Tetragonal SrIr2As2 from first principles

SrIr2As2 was modelled from SrPd2As2 (I4/mmm) by replacing Pd by Ir.

We optimised the atoms and lattice with plane-wave r2SCAN in VASP, keeping the symmetry. For comparison we relaxed it with PBEsol (VASP).

Computing times, on virtual CPUs of a shared Intel Xeon server
Method | k-points | One run
r2SCAN (VASP) | 9×9×9 | 2.6 min on 1 CPU
PBEsol (VASP) | 9×9×9 | 55 s on 1 CPU
OFR2 (VASP) | 9×9×9 | 93 s on 1 CPU
SCAN (VASP) | 9×9×9 | 3.5 min on 1 CPU
HSE06 (VASP) | 8×8×8 | 6.3 min on 16 CPUs
HSE12s (VASP) | 8×8×8 | 6.8 min on 16 CPUs
One run is the wall time to compute the 5-atom cell from scratch, at fixed geometry with those k-points, plus any analysis of its bands, orbitals and charges, which differs between methods. HSE06 (VASP) takes its exact exchange from every second k-point along each axis. HSE12s (VASP) takes its exact exchange from every second k-point along each axis.

The cell's proportions changed by 28% as it relaxed. The thermal expansion is from quasi-harmonic theory to first order, for the perfect crystal. Against 74 measured crystals, r2SCAN's mean coefficient was typically 10% off, and one time in ten 30% or more. PBEsol's was no worse, at 9% and 21%. The phonons were computed in supercells, with k-meshes of their own and a smearing of 0.3 eV. The heat capacity is that of harmonic phonons and any free electrons at the static lattice, with the work of expansion. Against 65 measured crystals, the heat capacity in r2SCAN or PBEsol was typically 1.5% off, and one time in ten 5% or more.

Method | Formation energy (eV/atom) | Volume per atom (Å³) | Mean linear thermal expansion coefficient at 300 K (10⁻⁶/K) | Heat capacity at constant pressure at 300 K (J/(K·mol of atoms))
r2SCAN | −0.713 | 20.21 | 10.9 | 24.5
PBEsol | −0.603 | 19.69 | 9.3 | 24.4

It has no band gap in r2SCAN. It has none in HSE06 or HSE12s either. Local-orbital BLYP in the program SIESTA disagrees on the volume per atom, giving 21.88 Å³.

At 0 K, r2SCAN finds no imaginary vibration at the zone centre, though the machine-learned potential PET-OMAD-S finds it unstable, with imaginary vibration in a supercell of 40 atoms (down to 41i cm⁻¹).

The crystal is tetragonal (I4/mmm). Its primitive cell in fractional coordinates:
a, b, c = 4.059, 4.059, 6.772 Å; α, β, γ = 107.44°, 107.44°, 90°
As 0.6361 0.6361 0.2722
As 0.3639 0.3639 0.7278
Sr 0 0 0
Ir 0.75 0.25 0.5
Ir 0.25 0.75 0.5